Relaxed structures: WP

The outermost plane of P on both faces of a (100) film of WP was replaced by C, N or Sb. The film has 16 atoms in its cell. They relaxed, at the in-plane lattice that an earlier step gave it.

A (100) film of WP, about 11 Å thick, relaxed in LDA (VASP):
16
Lattice="3.212 0 0 0 6.1905 0 0 0 23.5944" pbc="T T F"
P 2.409 5.798 6.672
W 2.409 1.892 7.629
W 0.803 4.201 7.651
P 0.803 0.348 8.531
P 2.409 3.532 9.386
W 2.409 1.205 10.304
W 0.803 5.063 10.439
P 0.803 2.723 11.394
P 2.409 5.818 12.2
W 2.409 1.968 13.155
W 0.803 4.3 13.291
P 0.803 0.436 14.209
P 2.409 3.443 15.063
W 2.409 1.106 15.943
W 0.803 4.987 15.966
P 0.803 2.703 16.923

A (100) film of WP, about 11 Å thick, with C for the outermost P, relaxed in LDA (VASP):
16
Lattice="3.212 0 0 0 6.1905 0 0 0 23.2036" pbc="T T F"
C 2.409 5.805 7.019
W 0.803 4.269 7.432
W 2.409 1.768 7.462
P 0.803 0.263 8.276
P 2.409 3.571 9.135
W 2.409 1.233 10.039
W 0.803 5.099 10.277
P 0.803 2.755 11.191
P 2.409 5.85 12.013
W 2.409 2.004 12.927
W 0.803 4.328 13.165
P 0.803 0.476 14.069
P 2.409 3.358 14.927
W 0.803 4.863 15.742
W 2.409 1.174 15.771
C 0.803 2.71 16.185

A (100) film of WP, about 11 Å thick, with N for the outermost P, relaxed in LDA (VASP):
16
Lattice="3.212 0 0 0 6.1905 0 0 0 23.2036" pbc="T T F"
N 2.409 4.061 6.364
W 0.803 4.445 7.357
W 2.409 2.255 7.464
P 0.803 0.563 8.273
P 2.409 3.749 9.289
W 2.409 1.445 10.059
W 0.803 5.302 10.24
P 0.803 2.943 11.218
P 2.409 6.038 11.986
W 2.409 2.207 12.963
W 0.803 4.54 13.145
P 0.803 0.653 13.915
P 2.409 3.659 14.931
W 0.803 5.351 15.74
W 2.409 1.349 15.846
N 0.803 0.966 16.84

A (100) film of WP, about 11 Å thick, with Sb for the outermost P, relaxed in LDA (VASP):
16
Lattice="3.212 0 0 0 6.1905 0 0 0 23.2036" pbc="T T F"
Sb 2.409 5.799 5.766
W 2.409 1.957 7.422
W 0.803 4.128 7.465
P 0.803 0.312 8.295
P 2.409 3.554 9.21
W 2.409 1.199 10.059
W 0.803 5.083 10.269
P 0.803 2.73 11.195
P 2.409 5.825 12.009
W 2.409 1.988 12.934
W 0.803 4.295 13.144
P 0.803 0.459 13.994
P 2.409 3.407 14.908
W 2.409 1.033 15.739
W 0.803 5.052 15.782
Sb 0.803 2.704 17.438
